Relaxed structures: Pt5S3Se7

The amount of Br in Pt5S3Se7 was varied, by putting it in place of one Se atom (site 5 of 7) in cells of 45 and 15 atoms. In each cell the atoms and the lattice relaxed.

Br substituting for Se (site 5 of 7) in Pt5S3Se7 (P3m1), 4.76% Br, relaxed in rev-vdW-DF2 (VASP):
{"group": "P31m", "cell": {"a": 6.445, "c": 25.094}, "sites": [["Br", "1a", 0, 0, 0.554], ["Pt", "3c", 0, 0.3333, 0.3984], ["Pt", "3c", 0, 0.3335, 0.194], ["Pt", "3c", 0, 0.3336, 0.989], ["Pt", "3c", 0, 0.3341, 0.8061], ["Pt", "3c", 0, 0.3386, 0.6158], ["S", "1a", 0, 0, 0.9419], ["S", "2b", "1/3", "2/3", 0.9422], ["S", "3c", 0, 0.667, 0.8528], ["S", "3c", 0, 0.6688, 0.6619], ["Se", "1a", 0, 0, 0.1409], ["Se", "1a", 0, 0, 0.3453], ["Se", "1a", 0, 0, 0.7533], ["Se", "2b", "1/3", "2/3", 0.1411], ["Se", "2b", "1/3", "2/3", 0.3457], ["Se", "2b", "1/3", "2/3", 0.5629], ["Se", "2b", "1/3", "2/3", 0.7546], ["Se", "3c", 0, 0.6647, 0.4516], ["Se", "3c", 0, 0.6666, 0.2469], ["Se", "3c", 0, 0.6666, 0.0409]]}

Br substituting for Se (site 5 of 7) in Pt5S3Se7 (P3m1), 14.3% Br, relaxed in rev-vdW-DF2 (VASP):
15
Lattice="3.7178 0 0 -1.8589 -3.2197 0 0 0 -25.2679" pbc="T T T"
Se 1.859 -1.073 -24.219
Se 0 -2.146 -21.744
Pt 0 0 -20.415
Se 1.859 -1.073 -19.086
Se 0 -2.146 -16.642
Pt 0 0 -15.325
Se 1.859 -1.073 -13.979
Br 0 -2.146 -11.212
Pt 0 0 -9.494
S 1.859 -1.073 -8.451
Se 0 -2.146 -6.136
Pt 0 0 -4.826
S 1.859 -1.073 -3.657
S 0 -2.146 -1.435
Pt 0 0 -0.255
